Hexagonal Zr3Ti3CoSe2 from first principles

The starting structure is a calculated one from the Open Quantum Materials Database.

How was it computed?
We optimised the atoms and lattice with plane-wave r2SCAN in our DFT code, keeping the symmetry. For comparison we relaxed it with PBEsol (our DFT code), the machine-learned potential MACE-MPA-0 and the hybrid HSE06 (our DFT code).

Computing times, on virtual CPUs of a shared AMD EPYC server
Method | k-points | One run
r2SCAN (our DFT code) | 5×5×9 | 59 s on 1 CPU
r2SCAN (VASP) | 5×5×9 | not given
PBEsol (our DFT code) | 5×5×9 | 31 s on 1 CPU
mBEEF (VASP) | 5×5×9 | not given
r2SCAN+rVV10 (our DFT code) | 5×5×9 | 56 s on 1 CPU
HSE06 (our DFT code) | 5×5×9 | 69 s on 6 CPUs
HSEsol (our DFT code) | 5×5×9 | 74 s on 6 CPUs
MACE-MPA-0 | n/a | under 1 s on 1 CPU
PBEsol+DMFT (w2dynamics) | 10×6×6 | not given
One run is the wall time to compute the 9-atom cell from scratch, at fixed geometry with those k-points, plus any analysis of its bands, orbitals and charges, which differs between methods. DMFT's k-points and times are for primitive cells, which can have fewer atoms, and one run covers its bands and all the iterations of its loop.

The properties listed below are for a state with no moment on Co. HSE06 tends to make a metal's bands too wide and its moments too large, so a GGA is often nearer to measurement. The density of states is a broadened average over interpolated bands, and can be 20% or more from the value at the Fermi level itself. The k-mesh alone can make changes of about 3% in the density of states, so its trend here is hardly resolved.

Where are the atoms?
The crystal is hexagonal (P-62m). Its primitive cell in fractional coordinates:
a, b, c = 7.155, 7.155, 3.508 Å; α, β, γ = 90°, 90°, 120°
Ti 0 0.2377 0.5
Ti 0.2377 0 0.5
Ti 0.7623 0.7623 0.5
Co 0 0 0
Se 0.6667 0.3333 0.5
Se 0.3333 0.6667 0.5
Zr 0 0.5879 0
Zr 0.5879 0 0
Zr 0.4121 0.4121 0

What does the calculation predict?
Formation energy (eV/atom): r2SCAN gives −0.805, PBEsol gives −0.826, MACE-MPA-0 gives −0.720, HSE06 gives −0.762
Bulk modulus (GPa): PBEsol gives 145, MACE-MPA-0 gives 145, HSE06 gives 144
Density of states within 0.4 eV of E_F (states/eV per atom): r2SCAN gives 0.74, PBEsol gives 0.83, HSE06 gives 0.49
Shear modulus (GPa): PBEsol gives 80, MACE-MPA-0 gives 59, HSE06 gives 86

What is known of its stability?
At 0 K, PBEsol finds no imaginary vibration at the zone centre.